Relaxed structures: Au3Cu12Zn11Ag

A second Ag atom was put on Zn sites at different distances from the first, in Ag-doped AuCu4Zn4. All runs used one cell of 27 atoms, in which the atoms and the lattice relaxed.

Au3Cu12Zn11Ag (Fmm2), relaxed in r2SCAN:
{"group": "Fmm2", "cell": {"a": 11.28, "b": 11.299, "c": 11.244}, "sites": [["Ag", "4a", 0, 0, 0.3242], ["Au", "4a", 0, 0, 0.0037], ["Au", "8c", 0, 0.1714, 0.5023], ["Cu", "8d", 0.1712, 0, 0.8302], ["Cu", "8d", 0.1771, 0, 0.1672], ["Cu", "16e", 0.1704, 0.1666, 0.6712], ["Cu", "16e", 0.1725, 0.169, 0.3292], ["Zn", "4a", 0, 0, 0.6712], ["Zn", "8c", 0, 0.1661, 0.8289], ["Zn", "8c", 0, 0.169, 0.172], ["Zn", "8d", 0.1693, 0, 0.4981], ["Zn", "16e", 0.1737, 0.1655, 0.0004]]}

Au3Cu12Zn11Ag (Fmm2), relaxed in PBEsol:
{"group": "Fmm2", "cell": {"a": 11.209, "b": 11.262, "c": 11.185}, "sites": [["Ag", "4a", 0, 0, 0.3249], ["Au", "4a", 0, 0, 0.0032], ["Au", "8c", 0, 0.1716, 0.5023], ["Cu", "8d", 0.1709, 0, 0.8302], ["Cu", "8d", 0.1767, 0, 0.1672], ["Cu", "16e", 0.1702, 0.1667, 0.6711], ["Cu", "16e", 0.1723, 0.1688, 0.3293], ["Zn", "4a", 0, 0, 0.6711], ["Zn", "8c", 0, 0.1661, 0.8288], ["Zn", "8c", 0, 0.1685, 0.1721], ["Zn", "8d", 0.1691, 0, 0.4981], ["Zn", "16e", 0.1736, 0.1655, 0.0004]]}

Au3Cu12Zn10Ag2 (C2/m), close pair, relaxed in r2SCAN:
{"group": "C2/m", "cell": {"a": 11.52, "b": 10.91, "c": 8.088, "beta": 134.51}, "sites": [["Ag", "4i", 0.1628, 0.5, 0.6561], ["Au", "2a", 0, 0, 0], ["Au", "4i", 0.1632, 0.5, 0.0043], ["Cu", "8j", 0.0022, 0.3236, 0.3335], ["Cu", "8j", 0.1619, 0.1716, 0.6577], ["Cu", "8j", 0.1694, 0.172, 0.3429], ["Zn", "4g", 0, 0.3243, 0], ["Zn", "4i", 0.0052, 0, 0.3432], ["Zn", "4i", 0.171, 0.5, 0.3421], ["Zn", "8j", 0.1695, 0.1704, 0.0022]]}

Au3Cu12Zn10Ag2 (C2/m), close pair, relaxed in PBEsol:
{"group": "C2/m", "cell": {"a": 11.449, "b": 10.888, "c": 8.03, "beta": 134.53}, "sites": [["Ag", "4i", 0.1632, 0.5, 0.6573], ["Au", "2a", 0, 0, 0], ["Au", "4i", 0.1635, 0.5, 0.0051], ["Cu", "8j", 0.0022, 0.3243, 0.3337], ["Cu", "8j", 0.1618, 0.1715, 0.6576], ["Cu", "8j", 0.1693, 0.1718, 0.3426], ["Zn", "4g", 0, 0.3243, 0], ["Zn", "4i", 0.0049, 0, 0.3429], ["Zn", "4i", 0.1707, 0.5, 0.3423], ["Zn", "8j", 0.1695, 0.1704, 0.0022]]}

Au3Cu12Zn10Ag2 (Fmm2), middle pair, relaxed in r2SCAN:
{"group": "Fmm2", "cell": {"a": 11.309, "b": 11.417, "c": 11.228}, "sites": [["Ag", "8d", 0.1685, 0, 0.8408], ["Au", "4a", 0, 0, 0.6611], ["Au", "8d", 0.1611, 0, 0.1607], ["Cu", "8c", 0, 0.1703, 0.4952], ["Cu", "8c", 0, 0.1736, 0.8372], ["Cu", "16e", 0.1641, 0.1733, 0.3365], ["Cu", "16e", 0.1664, 0.1762, 0.9992], ["Zn", "4a", 0, 0, 0.3373], ["Zn", "4a", 0, 0, 0.9936], ["Zn", "8c", 0, 0.1752, 0.166], ["Zn", "8d", 0.1649, 0, 0.4963], ["Zn", "16e", 0.1682, 0.1705, 0.6682]]}

Au3Cu12Zn10Ag2 (Fmm2), middle pair, relaxed in PBEsol:
{"group": "Fmm2", "cell": {"a": 11.263, "b": 11.335, "c": 11.175}, "sites": [["Ag", "8d", 0.1685, 0, 0.8403], ["Au", "4a", 0, 0, 0.6613], ["Au", "8d", 0.1609, 0, 0.1613], ["Cu", "8c", 0, 0.1702, 0.4953], ["Cu", "8c", 0, 0.1732, 0.837], ["Cu", "16e", 0.1642, 0.1729, 0.3365], ["Cu", "16e", 0.1664, 0.1758, 0.9992], ["Zn", "4a", 0, 0, 0.3376], ["Zn", "4a", 0, 0, 0.9935], ["Zn", "8c", 0, 0.1752, 0.166], ["Zn", "8d", 0.1653, 0, 0.4964], ["Zn", "16e", 0.1682, 0.1703, 0.6682]]}

Au3Cu12Zn10Ag2 (C2), far pair, relaxed in r2SCAN:
{"group": "C2", "cell": {"a": 13.818, "b": 8.013, "c": 7.986, "beta": 124.93}, "sites": [["Ag", "4c", 0.1683, 0.4899, 0.8462], ["Au", "2b", 0, 0.6715, 0.5], ["Au", "4c", 0.1616, 0.1736, 0.1593], ["Cu", "2b", 0, 0.0075, 0.5], ["Cu", "2b", 0, 0.3214, 0.5], ["Cu", "4c", 0.0021, 0.6691, 0.159], ["Cu", "4c", 0.1629, 0.1585, 0.8162], ["Cu", "4c", 0.1642, 0.8238, 0.1647], ["Cu", "4c", 0.1665, 0.169, 0.5064], ["Cu", "4c", 0.1681, 0.5111, 0.1795], ["Zn", "4c", 0.0007, 0.9944, 0.8283], ["Zn", "4c", 0.0038, 0.3414, 0.1771], ["Zn", "4c", 0.1642, 0.833, 0.8351], ["Zn", "4c", 0.1676, 0.4967, 0.5024], ["Zn", "4c", 0.1679, 0.8393, 0.4955]]}

Au3Cu12Zn10Ag2 (C2), far pair, relaxed in PBEsol:
{"group": "C2", "cell": {"a": 13.759, "b": 7.957, "c": 7.939, "beta": 124.83}, "sites": [["Ag", "4c", 0.1683, 0.4904, 0.8457], ["Au", "2b", 0, 0.6714, 0.5], ["Au", "4c", 0.1615, 0.1729, 0.1594], ["Cu", "2b", 0, 0.0073, 0.5], ["Cu", "2b", 0, 0.322, 0.5], ["Cu", "4c", 0.0019, 0.6691, 0.1592], ["Cu", "4c", 0.1633, 0.1586, 0.8168], ["Cu", "4c", 0.1644, 0.8243, 0.1651], ["Cu", "4c", 0.1666, 0.1688, 0.5061], ["Cu", "4c", 0.1679, 0.5107, 0.179], ["Zn", "4c", 0.0006, 0.9945, 0.828], ["Zn", "4c", 0.0035, 0.3414, 0.1768], ["Zn", "4c", 0.1646, 0.8328, 0.8357], ["Zn", "4c", 0.1676, 0.4967, 0.5026], ["Zn", "4c", 0.1679, 0.8394, 0.4958]]}
